Relaxed structures: TaCo2

In TaCo2, one Co atom in 16 was replaced by Ru, Rh or Ir. All runs used one cell of 24 atoms, in which the atoms and the lattice relaxed.

TaCo2 (Fd-3m), spin-polarized, relaxed in HSE06 (doubtful):
{"group": "Fd-3m", "origin": 2, "cell": {"a": 6.876}, "sites": [["Co", "16c", 0, 0, 0], ["Ta", "8b", 0.125, 0.125, 0.625]]}

Ru substituting for Co in TaCo2 (Fd-3m), 1 in 16, spin-polarized, relaxed in r2SCAN:
{"group": "R-3m", "cell": {"a": 9.555, "c": 11.857}, "sites": [["Co", "9e", 0, 0.5, 0], ["Co", "18g", 0, 0.2504, 0.5], ["Co", "18h", 0.0839, 0.1678, 0.171], ["Ru", "3a", 0, 0, 0], ["Ta", "6c", 0, 0, 0.3768], ["Ta", "18h", 0.0008, 0.5004, 0.3749]]}

Ru substituting for Co in TaCo2 (Fd-3m), 1 in 16, spin-polarized, relaxed in PBEsol:
{"group": "R-3m", "cell": {"a": 9.421, "c": 11.625}, "sites": [["Co", "9e", 0, 0.5, 0], ["Co", "18g", 0, 0.2499, 0.5], ["Co", "18h", 0.0839, 0.1677, 0.1707], ["Ru", "3a", 0, 0, 0], ["Ta", "6c", 0, 0, 0.3765], ["Ta", "18h", 0.0038, 0.5019, 0.3755]]}

Ru substituting for Co in TaCo2 (Fd-3m), 1 in 16, spin-polarized, relaxed in HSE06 (doubtful):
{"group": "R-3m", "cell": {"a": 9.872, "c": 11.703}, "sites": [["Co", "9e", 0, 0.5, 0], ["Co", "18g", 0, 0.2507, 0.5], ["Co", "18h", 0.084, 0.1681, 0.1716], ["Ru", "3a", 0, 0, 0], ["Ta", "6c", 0, 0, 0.3784], ["Ta", "18h", 0.0039, 0.5019, 0.6231]]}

Rh substituting for Co in TaCo2 (Fd-3m), 1 in 16, spin-polarized, relaxed in r2SCAN:
{"group": "R-3m", "cell": {"a": 9.552, "c": 11.869}, "sites": [["Co", "9e", 0, 0.5, 0], ["Co", "18g", 0, 0.2504, 0.5], ["Co", "18h", 0.084, 0.168, 0.1713], ["Rh", "3a", 0, 0, 0], ["Ta", "6c", 0, 0, 0.3771], ["Ta", "18h", 0.0013, 0.5006, 0.3753]]}

Rh substituting for Co in TaCo2 (Fd-3m), 1 in 16, spin-polarized, relaxed in PBEsol:
{"group": "R-3m", "cell": {"a": 9.416, "c": 11.635}, "sites": [["Co", "9e", 0, 0.5, 0], ["Co", "18g", 0, 0.2503, 0.5], ["Co", "18h", 0.0836, 0.1673, 0.1721], ["Rh", "3a", 0, 0, 0], ["Ta", "6c", 0, 0, 0.377], ["Ta", "18h", 0.0036, 0.5018, 0.3757]]}

Ir substituting for Co in TaCo2 (Fd-3m), 1 in 16, spin-polarized, relaxed in r2SCAN:
{"group": "R-3m", "cell": {"a": 9.558, "c": 11.883}, "sites": [["Co", "9e", 0, 0.5, 0], ["Co", "18g", 0, 0.2503, 0.5], ["Co", "18h", 0.0841, 0.1681, 0.1717], ["Ir", "3a", 0, 0, 0], ["Ta", "6c", 0, 0, 0.3773], ["Ta", "18h", 0.0011, 0.5005, 0.3752]]}

Ir substituting for Co in TaCo2 (Fd-3m), 1 in 16, spin-polarized, relaxed in PBEsol:
{"group": "R-3m", "cell": {"a": 9.42, "c": 11.657}, "sites": [["Co", "9e", 0, 0.5, 0], ["Co", "18g", 0, 0.25, 0.5], ["Co", "18h", 0.0839, 0.1678, 0.1723], ["Ir", "3a", 0, 0, 0], ["Ta", "6c", 0, 0, 0.3769], ["Ta", "18h", 0.0037, 0.5018, 0.3759]]}
